Relaxed structures: LiNbO3

Films of LiNbO3 with (11-20) faces were cut to different thicknesses. Each has the bulk's composition, and bare surfaces. The in-plane lattice was held at the bulk's, and all atoms relaxed.

The (11-20) surface of LiNbO3 (R3c), 5.1 Å film, relaxed in r2SCAN (VASP):
20
Lattice="7.5171 -0.0189 0 -0.4994 5.4711 0 0 0 17.5732" pbc="T T F"
Li 5.185 4.975 6.392
O 6.82 0.943 6.531
O 3.229 4.713 6.466
O 1.609 2.487 6.931
Li 2.291 0.461 6.983
O 5.297 3.11 7.231
Nb 3.406 3.257 7.537
Nb 7.283 2.325 7.558
O 3.408 1.274 8.38
O -0.161 4.323 8.381
O 0.088 1.588 9.192
O 3.159 4.009 9.193
Nb 3.655 0.521 10.037
Nb 7.033 5.061 10.015
O 5.547 0.375 10.342
Li 2.042 3.196 10.59
O 1.359 5.223 10.642
O 6.57 3.679 11.042
O 3.479 1.978 11.107
Li 5.435 2.24 11.181

The (11-20) surface of LiNbO3 (R3c), 7.7 Å film, relaxed in r2SCAN (VASP):
30
Lattice="7.5171 -0.0189 0 -0.4994 5.4711 0 0 0 20.1396" pbc="T T F"
O 6.722 1.778 6.112
O 1.867 2.366 6.866
O 3.487 4.677 6.928
Li 2.118 0.248 7.33
Li 5.398 0.569 7.258
Nb 0.01 2.691 7.394
Nb 3.457 3.097 7.784
O 5.225 2.556 8.005
O -0.032 4.554 8.008
O 3.073 1.035 8.824
O 0.22 1.656 8.954
O 4.953 5.43 9.387
O 2.764 3.643 9.461
Li 5.65 2.107 9.904
Nb 7 5.41 9.959
Li 1.892 2.116 10.236
Nb 3.241 5.419 10.181
O 6.523 3.634 10.678
O 1.195 5.44 10.752
O 3.978 1.647 11.186
O 6.832 1.025 11.315
O 1.466 2.566 12.135
O 3.727 4.545 12.132
Nb 7.215 3.088 12.356
Nb 3.769 2.681 12.745
Li 5.877 0.239 12.81
Li 1.639 0.579 12.881
O -0.271 4.686 13.212
O 5.626 2.357 13.273
O 2.964 1.787 14.028

The (11-20) surface of LiNbO3 (R3c), 10.3 Å film, relaxed in r2SCAN (VASP):
40
Lattice="7.5171 -0.0189 0 -0.4994 5.4711 0 0 0 22.706" pbc="T T F"
O 6.793 1.037 6.551
O 3.278 4.702 6.638
O 1.541 2.609 6.813
Li 2.069 0.152 7.221
Li 5.152 5.199 7.244
Nb 7.232 2.475 7.47
O 5.285 3.111 7.545
Nb 3.3 3.168 7.57
O 0.035 4.572 8.292
O 3.158 1.196 8.455
O 0.096 1.841 9.169
O 2.815 3.871 9.208
O 5.591 0.174 9.408
Nb -0.437 5.306 9.922
Nb 3.781 0.292 9.993
Li 1.787 2.421 10.183
Li 5.861 2.205 10.299
O 1.783 0.227 10.649
O 3.978 1.876 11.004
O 6.616 3.85 11.013
O 6.866 1.115 11.693
O 3.728 4.612 11.702
O 1.533 2.962 12.057
Li 5.611 4.94 12.407
Li 1.538 5.157 12.523
Nb 3.532 3.028 12.713
Nb -0.187 2.57 12.784
O 5.341 2.91 13.298
O 3.064 1.136 13.498
O -0.154 4.577 13.537
O 2.908 3.931 14.251
O 0.285 1.837 14.414
Nb 3.55 0.433 15.136
O 5.535 0.376 15.161
Nb 6.983 5.211 15.236
Li 5.402 2.464 15.462
Li 1.819 2.888 15.485
O 1.292 5.345 15.893
O 3.528 1.967 16.068
O 6.544 3.772 16.154
